Relaxed structures: Na2ThAg2Se4

In Na2ThAg2Se4, one Na atom in 8 was replaced by K, Cd or Pb. All runs used one cell of 36 atoms, in which the atoms and the lattice relaxed.

Na2ThAg2Se4 (C2/m), relaxed in r2SCAN:
{"group": "C2/m", "cell": {"a": 15.418, "b": 4.235, "c": 7.852, "beta": 116.69}, "sites": [["Ag", "4i", 0.1823, 0.5, 0.983], ["Na", "4i", 0.1446, 0, 0.555], ["Se", "4i", 0.0041, 0.5, 0.2626], ["Se", "4i", 0.2121, 0, 0.224], ["Th", "2a", 0, 0, 0]]}

Na2ThAg2Se4 (C2/m), relaxed in r2SCAN+rVV10:
{"group": "C2/m", "cell": {"a": 15.222, "b": 4.205, "c": 7.726, "beta": 115.92}, "sites": [["Ag", "4i", 0.1832, 0.5, 0.9872], ["Na", "4i", 0.1408, 0, 0.5602], ["Se", "4i", 0.002, 0.5, 0.2654], ["Se", "4i", 0.2123, 0, 0.2297], ["Th", "2a", 0, 0, 0]]}

Na2ThAg2Se4 (C2/m), relaxed in HISS:
{"group": "C2/m", "cell": {"a": 15.594, "b": 4.243, "c": 7.917, "beta": 117.56}, "sites": [["Ag", "4i", 0.1791, 0.5, 0.9756], ["Na", "4i", 0.1503, 0, 0.55], ["Se", "4i", 0.0082, 0.5, 0.2618], ["Se", "4i", 0.2114, 0, 0.2157], ["Th", "2a", 0, 0, 0]]}

K substituting for Na in Na2ThAg2Se4 (C2/m), 1 in 8, relaxed in r2SCAN:
36
Lattice="0 -8.4972 0 3.4671 -4.2486 -7.0785 11.9666 -4.2486 7.109" pbc="T T T"
Se 5.925 -12.746 -5.477
Se 5.943 -8.497 -5.495
Na 7.342 -10.629 -3.867
Na 7.342 -6.366 -3.867
Na 3.826 -8.497 -3.132
K 3.431 -4.249 -3.009
Se 0.915 -6.381 -1.862
Se 0.915 -2.117 -1.862
Se 8.569 -12.746 -1.827
Se 8.593 -8.497 -1.824
Se 5.257 -10.581 -1.478
Se 5.257 -6.414 -1.478
Ag 10.605 -12.746 -0.143
Ag 10.611 -8.497 -0.112
Ag 2.883 -6.39 -0.061
Ag 2.883 -2.107 -0.061
Ag 12.561 -14.872 0.044
Th 7.748 -10.618 0.035
Ag 12.561 -10.62 0.044
Th 7.748 -6.377 0.035
Ag 4.87 -8.497 0.243
Ag 4.874 -4.249 0.18
Se 10.253 -10.636 1.569
Se 10.253 -6.359 1.569
Se 14.544 -14.841 1.787
Se 14.544 -10.651 1.787
Se 6.929 -8.497 1.9
Se 6.903 -4.249 1.878
Na 11.723 -12.746 3.118
Na 11.527 -8.497 3.166
Na 8.008 -10.635 3.937
Na 8.008 -6.359 3.937
Se 9.5 -8.497 5.456
Se 9.512 -4.249 5.466
Th 11.971 -12.746 7.075
Th 11.972 -8.497 7.064

K substituting for Na in Na2ThAg2Se4 (C2/m), 1 in 8, relaxed in PBEsol:
36
Lattice="0 -8.3837 0 3.2345 -4.1918 -6.9408 11.8183 -4.1918 7.2912" pbc="T T T"
Se 5.629 -12.576 -5.306
Se 5.63 -8.384 -5.302
Na 7.251 -10.477 -3.795
Na 7.251 -6.29 -3.795
Na 3.515 -8.384 -2.912
K 3.345 -4.192 -2.915
Se 0.908 -6.3 -1.833
Se 0.908 -2.084 -1.833
Se 8.396 -12.576 -1.635
Se 8.415 -8.384 -1.631
Se 5.134 -10.443 -1.379
Se 5.134 -6.325 -1.379
Ag 2.77 -6.292 0.014
Ag 2.77 -2.092 0.014
Ag 10.31 -12.576 0.136
Th 7.551 -10.477 0.205
Ag 10.312 -8.384 0.16
Th 7.551 -6.29 0.205
Ag 4.774 -4.192 0.236
Ag 12.274 -14.672 0.275
Ag 12.274 -10.479 0.275
Ag 4.772 -8.384 0.292
Se 9.982 -10.491 1.802
Se 9.982 -6.277 1.802
Se 6.698 -8.384 2.048
Se 6.669 -4.192 2.029
Se 14.126 -14.65 2.105
Se 14.126 -10.501 2.105
Na 11.622 -12.576 3.244
Na 11.505 -8.384 3.273
Na 7.756 -10.485 4.167
Na 7.756 -6.282 4.167
Se 9.413 -8.384 5.591
Se 9.413 -4.192 5.595
Th 11.803 -12.576 7.259
Th 11.812 -8.384 7.256

K substituting for Na in Na2ThAg2Se4 (C2/m), 1 in 8, relaxed in r2SCAN+rVV10:
36
Lattice="0 -8.4355 0 3.3664 -4.2178 -6.9837 11.8761 -4.2178 7.1396" pbc="T T T"
Se 5.801 -8.436 -5.361
Se 5.787 -12.653 -5.347
Na 7.306 -10.545 -3.814
Na 7.306 -6.326 -3.814
Na 3.677 -8.436 -3.038
K 3.387 -4.218 -2.956
Se 0.916 -6.338 -1.854
Se 0.916 -2.097 -1.854
Se 8.49 -12.653 -1.757
Se 8.517 -8.436 -1.752
Se 5.199 -10.5 -1.461
Se 5.199 -6.371 -1.461
Ag 10.468 -12.653 -0.018
Ag 10.473 -8.436 0.014
Ag 2.839 -6.339 -0.024
Ag 2.839 -2.097 -0.024
Ag 12.402 -14.763 0.12
Th 7.651 -10.541 0.102
Ag 12.402 -10.544 0.12
Th 7.651 -6.33 0.102
Ag 4.812 -4.218 0.185
Ag 4.806 -8.436 0.255
Se 10.116 -10.558 1.685
Se 10.116 -6.313 1.685
Se 14.324 -14.733 1.917
Se 14.324 -10.574 1.917
Se 6.778 -4.218 1.939
Se 6.808 -8.436 1.962
Na 11.676 -12.653 3.153
Na 11.518 -8.436 3.193
Na 7.871 -10.556 4.001
Na 7.871 -6.315 4.001
Se 9.44 -8.436 5.447
Se 9.448 -4.218 5.457
Th 11.868 -12.653 7.109
Th 11.874 -8.436 7.098

K substituting for Na in Na2ThAg2Se4 (C2/m), 1 in 8, relaxed in HISS:
36
Lattice="0 -8.513 0 3.566 -4.2565 -7.1142 12.0338 -4.2565 7.0105" pbc="T T T"
Se 6.063 -12.769 -5.58
Se 6.082 -8.513 -5.603
Se 2.735 -10.613 -5.361
Se 2.735 -6.413 -5.361
Na 7.337 -10.655 -3.887
Na 7.337 -6.371 -3.887
Na 3.986 -8.513 -3.206
K 3.477 -4.256 -3.033
Se 8.611 -12.769 -1.898
Se 8.632 -8.513 -1.897
Se 5.302 -10.605 -1.47
Se 5.302 -6.421 -1.47
Ag 10.705 -12.769 -0.292
Ag 10.712 -8.513 -0.266
Ag 2.899 -6.41 -0.118
Ag 2.899 -2.103 -0.118
Ag 12.726 -14.898 -0.015
Th 7.831 -10.637 -0.038
Ag 12.726 -10.641 -0.015
Th 0.021 -8.513 -0.038
Th 7.831 -6.389 -0.038
Ag 4.951 -8.513 0.246
Ag 4.952 -4.256 0.191
Se 10.377 -10.653 1.415
Se 10.377 -6.373 1.415
Se 7.064 -8.513 1.831
Se 7.039 -4.256 1.811
Na 11.702 -12.769 3.062
Na 11.508 -8.513 3.098
Na 8.161 -10.658 3.83
Na 8.161 -6.368 3.83
Se 12.924 -10.645 5.138
Se 12.924 -6.381 5.138
Se 9.538 -8.513 5.428
Se 9.554 -4.256 5.441
Th 12.048 -8.513 6.96

K substituting for Na in Na2ThAg2Se4 (C2/m), 1 in 8, relaxed in HSE06:
36
Lattice="0 -8.5161 0 3.5461 -4.2581 -7.1158 12.016 -4.2581 7.0369" pbc="T T T"
Se 6.035 -12.774 -5.567
Se 6.055 -8.516 -5.59
Se 2.717 -10.616 -5.361
Se 2.717 -6.417 -5.361
Na 7.339 -10.657 -3.891
Na 7.339 -6.375 -3.891
Na 3.952 -8.516 -3.191
K 3.457 -4.258 -3.022
Se 8.589 -12.774 -1.888
Se 8.611 -8.516 -1.886
Se 5.291 -10.607 -1.473
Se 5.291 -6.425 -1.473
Ag 10.672 -12.774 -0.267
Ag 10.678 -8.516 -0.239
Ag 2.884 -6.412 -0.109
Ag 2.884 -2.104 -0.109
Ag 12.702 -14.904 -0.004
Th 7.813 -10.641 -0.024
Ag 12.702 -10.644 -0.004
Th 0.018 -8.516 -0.038
Th 7.813 -6.391 -0.024
Ag 4.946 -8.516 0.248
Ag 4.948 -4.258 0.19
Se 10.351 -10.658 1.445
Se 10.351 -6.374 1.445
Se 7.049 -8.516 1.848
Se 7.023 -4.258 1.826
Na 11.709 -12.774 3.069
Na 11.501 -8.516 3.113
Na 8.116 -10.662 3.863
Na 8.116 -6.371 3.863
Se 12.9 -10.65 5.162
Se 12.9 -6.382 5.162
Se 9.527 -8.516 5.438
Se 9.542 -4.258 5.45
Th 12.03 -8.516 6.985

Cd substituting for Na in Na2ThAg2Se4 (C2/m), 1 in 8, spin-polarized, relaxed in r2SCAN:
36
Lattice="0 -8.4945 0 3.5217 -4.2472 -7.013 11.9231 -4.2472 6.928" pbc="T T T"
Th 3.464 -4.247 -6.888
Se 6.003 -8.494 -5.485
Se 6.046 -12.742 -5.425
Se 2.582 -10.564 -5.136
Se 2.582 -6.425 -5.136
Na 7.517 -10.563 -3.963
Na 7.517 -6.426 -3.963
Cd 4.158 -4.247 -3.2
Na 3.63 -8.494 -3.082
Se 8.547 -12.742 -1.893
Se 8.579 -8.494 -1.878
Se 5.229 -10.578 -1.63
Se 5.229 -6.411 -1.63
Ag 10.567 -12.742 -0.179
Ag 10.591 -8.495 -0.154
Ag 2.857 -6.373 -0.151
Ag 2.857 -2.121 -0.151
Th 15.418 -12.742 -0.092
Ag 12.536 -14.831 0.027
Ag 12.536 -10.652 0.027
Th 7.731 -10.619 -0.044
Th 7.731 -6.37 -0.044
Ag 4.81 -4.247 0.025
Ag 4.843 -8.494 0.112
Se 10.197 -10.619 1.523
Se 10.197 -6.37 1.523
Se 6.871 -8.494 1.796
Se 6.817 -4.247 1.774
Na 11.895 -8.494 2.988
Na 11.629 -12.742 3.089
Na 8.054 -10.627 3.819
Na 8.054 -6.362 3.819
Se 12.713 -10.676 5.147
Se 12.713 -6.313 5.147
Se 9.414 -8.495 5.346
Se 9.414 -4.247 5.42

Cd substituting for Na in Na2ThAg2Se4 (C2/m), 1 in 8, spin-polarized, relaxed in PBEsol:
36
Lattice="0 -8.3818 0 3.348 -4.1909 -6.8728 11.7297 -4.1909 6.9879" pbc="T T T"
Th 3.304 -4.191 -6.738
Se 5.845 -12.573 -5.274
Se 5.796 -8.382 -5.326
Se 2.428 -10.432 -4.966
Se 2.428 -6.332 -4.966
Na 7.444 -10.425 -3.92
Na 7.444 -6.338 -3.92
Cd 3.955 -4.191 -3.118
Na 3.319 -8.382 -2.873
Se 8.384 -12.573 -1.787
Se 8.432 -8.382 -1.773
Se 5.103 -10.423 -1.618
Se 5.103 -6.341 -1.618
Ag 2.771 -6.293 -0.092
Ag 2.771 -2.089 -0.092
Ag 10.283 -12.573 0.008
Th 7.539 -10.475 0.037
Ag 10.311 -8.382 0.04
Th 7.539 -6.289 0.037
Ag 4.718 -4.191 -0.029
Th 15.063 -12.573 0.129
Ag 4.78 -8.382 0.092
Ag 12.275 -14.64 0.214
Ag 12.275 -10.505 0.214
Se 9.931 -10.48 1.667
Se 9.931 -6.284 1.667
Se 6.591 -4.191 1.82
Se 6.678 -8.382 1.875
Na 11.49 -12.573 3.125
Na 11.713 -8.382 3.076
Na 7.757 -10.49 3.977
Na 7.757 -6.274 3.977
Se 12.511 -10.532 5.228
Se 12.511 -6.232 5.228
Se 9.282 -8.382 5.414
Se 9.283 -4.191 5.481

Cd substituting for Na in Na2ThAg2Se4 (C2/m), 1 in 8, spin-polarized, relaxed in r2SCAN+rVV10:
36
Lattice="0 -8.4398 0 3.4204 -4.2199 -6.91 11.8224 -4.2199 6.948" pbc="T T T"
Th 3.365 -4.22 -6.787
Se 5.91 -12.66 -5.278
Se 5.875 -8.44 -5.343
Na 7.459 -10.498 -3.897
Na 7.459 -6.382 -3.897
Cd 3.976 -4.22 -3.097
Na 3.496 -8.44 -2.99
Se 8.468 -12.66 -1.828
Se 8.51 -8.44 -1.809
Se 5.175 -10.495 -1.621
Se 5.175 -6.385 -1.621
Ag 10.429 -12.66 -0.064
Ag 2.82 -6.337 -0.099
Ag 2.82 -2.103 -0.099
Th 7.634 -10.55 0.016
Ag 10.458 -8.44 -0.025
Th 7.634 -6.329 0.016
Ag 4.749 -4.22 -0.005
Ag 12.381 -14.736 0.102
Ag 12.381 -10.583 0.102
Ag 4.786 -8.44 0.123
Se 10.059 -10.554 1.632
Se 10.059 -6.325 1.632
Se 6.686 -4.22 1.817
Se 14.296 -14.713 1.911
Se 14.296 -10.606 1.911
Se 6.76 -8.44 1.854
Na 11.782 -8.44 3.046
Na 11.58 -12.66 3.107
Na 7.883 -10.565 3.886
Na 7.883 -6.314 3.886
Se 12.629 -10.611 5.169
Se 12.629 -6.269 5.169
Se 9.356 -8.44 5.321
Se 9.352 -4.22 5.399
Th 11.806 -8.44 6.938

Pb substituting for Na in Na2ThAg2Se4 (C2/m), 1 in 8, relaxed in r2SCAN:
36
Lattice="0 -8.4894 0 3.5292 -4.2447 -7.0234 11.959 -4.2447 6.9409" pbc="T T T"
Th 3.528 -4.245 -6.955
Se 6.028 -8.489 -5.488
Se 6.007 -12.734 -5.38
Se 2.623 -10.56 -5.168
Se 2.623 -6.419 -5.168
Na 7.513 -10.589 -3.955
Na 7.513 -6.39 -3.955
Na 3.723 -8.489 -3.115
Pb 3.733 -4.245 -3.041
Se 8.617 -12.734 -1.898
Se 8.63 -8.489 -1.892
Se 5.295 -10.589 -1.646
Se 5.295 -6.39 -1.646
Ag 10.632 -12.734 -0.185
Ag 10.643 -8.489 -0.17
Th 7.785 -10.612 -0.053
Ag 2.878 -6.394 -0.129
Th 7.785 -6.367 -0.053
Ag 2.878 -2.095 -0.129
Ag 12.593 -14.841 0.028
Ag 12.593 -10.627 0.028
Ag 4.816 -8.489 0.104
Ag 4.843 -4.245 0.081
Se 10.24 -10.617 1.517
Se 10.24 -6.362 1.517
Se 6.883 -8.489 1.765
Se 6.881 -4.245 1.772
Na 11.7 -12.734 3.068
Na 11.675 -8.489 3.067
Na 8.054 -10.624 3.832
Na 8.054 -6.355 3.832
Se 12.792 -10.647 5.12
Se 12.792 -6.332 5.12
Se 9.466 -8.489 5.36
Se 9.474 -4.245 5.413
Th 11.962 -8.489 6.918

Pb substituting for Na in Na2ThAg2Se4 (C2/m), 1 in 8, relaxed in PBEsol:
36
Lattice="0 -8.3587 0 3.2697 -4.1794 -6.8738 11.7772 -4.1794 7.1434" pbc="T T T"
Th 3.249 -4.179 -6.833
Se 5.669 -12.538 -5.16
Se 5.683 -8.359 -5.242
Na 7.392 -10.425 -3.837
Na 7.392 -6.292 -3.837
Na 3.371 -8.359 -2.904
Pb 3.486 -4.179 -2.906
Se 0.901 -6.309 -1.817
Se 0.901 -2.05 -1.817
Se 8.406 -12.538 -1.702
Se 8.42 -8.359 -1.694
Se 5.116 -10.425 -1.528
Se 5.116 -6.292 -1.528
Ag 2.763 -6.283 0.019
Th 0.016 -4.179 -0.029
Ag 2.763 -2.076 0.019
Ag 10.29 -12.538 0.103
Th 7.549 -10.45 0.133
Ag 10.302 -8.359 0.119
Th 7.549 -6.268 0.133
Ag 4.736 -4.179 0.135
Ag 4.73 -8.359 0.164
Ag 12.265 -14.618 0.268
Ag 12.265 -10.459 0.268
Se 9.933 -10.453 1.762
Se 9.933 -6.265 1.762
Se 6.627 -8.359 1.945
Se 6.616 -4.179 1.94
Se 14.124 -14.584 2.102
Se 14.124 -10.492 2.102
Na 11.584 -12.538 3.187
Na 11.574 -8.359 3.194
Na 7.738 -10.451 4.083
Na 7.738 -6.266 4.083
Se 9.373 -8.359 5.497
Se 9.373 -4.179 5.525

Pb substituting for Na in Na2ThAg2Se4 (C2/m), 1 in 8, relaxed in r2SCAN+rVV10:
36
Lattice="0 -8.4208 0 3.4024 -4.2104 -6.9253 11.8464 -4.2104 7.0032" pbc="T T T"
Th 3.38 -4.21 -6.873
Se 5.852 -8.421 -5.32
Se 5.831 -12.631 -5.218
Na 7.467 -10.498 -3.879
Na 7.467 -6.343 -3.879
Na 3.522 -8.421 -3.01
Pb 3.613 -4.21 -2.989
Se 8.503 -12.631 -1.809
Se 8.525 -8.421 -1.799
Se 5.199 -10.493 -1.608
Se 5.199 -6.349 -1.608
Ag 10.458 -12.631 -0.041
Th 7.659 -10.526 0.039
Ag 10.473 -8.421 -0.016
Ag 2.827 -6.335 -0.041
Th 7.659 -6.315 0.039
Ag 2.827 -2.086 -0.041
Ag 12.398 -14.721 0.111
Ag 12.398 -10.541 0.111
Ag 4.759 -8.421 0.128
Ag 4.772 -4.21 0.091
Se 10.073 -10.534 1.655
Se 10.073 -6.308 1.655
Se 14.314 -14.677 1.92
Se 14.314 -10.586 1.92
Se 6.739 -8.421 1.863
Se 6.727 -4.21 1.858
Na 11.653 -12.631 3.106
Na 11.622 -8.421 3.115
Na 7.874 -10.535 3.922
Na 7.874 -6.307 3.922
Se 12.727 -10.573 5.177
Se 12.727 -6.268 5.177
Se 9.404 -8.421 5.358
Se 9.403 -4.21 5.403
Th 11.859 -8.421 6.967

Pb substituting for Na in Na2ThAg2Se4 (C2/m), 1 in 8, relaxed in HSE06:
36
Lattice="0 -8.4858 0 3.6338 -4.2429 -7.0721 12.0094 -4.2429 6.8362" pbc="T T T"
Th 3.662 -4.243 -7
Se 6.203 -12.729 -5.58
Se 6.178 -8.486 -5.613
Se 2.779 -10.555 -5.176
Se 2.779 -6.416 -5.176
Na 7.507 -10.594 -3.997
Na 7.507 -6.378 -3.997
Na 3.927 -8.486 -3.217
Pb 3.722 -4.243 -3.158
Se 8.644 -12.729 -1.981
Se 8.655 -8.486 -1.978
Se 5.328 -10.608 -1.655
Se 5.328 -6.364 -1.655
Ag 10.711 -12.729 -0.333
Ag 10.723 -8.486 -0.323
Ag 2.894 -6.373 -0.247
Ag 2.894 -2.113 -0.247
Th 7.859 -10.608 -0.127
Th 7.859 -6.363 -0.127
Ag 12.75 -14.84 -0.023
Ag 12.75 -10.617 -0.023
Ag 4.929 -8.486 0.074
Ag 4.935 -4.243 0.096
Se 10.347 -10.614 1.376
Se 10.347 -6.358 1.376
Se 7.013 -8.486 1.701
Se 7.018 -4.243 1.714
Na 11.759 -12.729 2.981
Na 11.638 -8.486 3.013
Na 8.188 -10.631 3.741
Na 8.188 -6.341 3.741
Se 12.791 -10.62 5.001
Se 12.791 -6.352 5.001
Se 9.47 -8.486 5.346
Se 9.5 -4.243 5.399
Th 12.002 -8.486 6.828
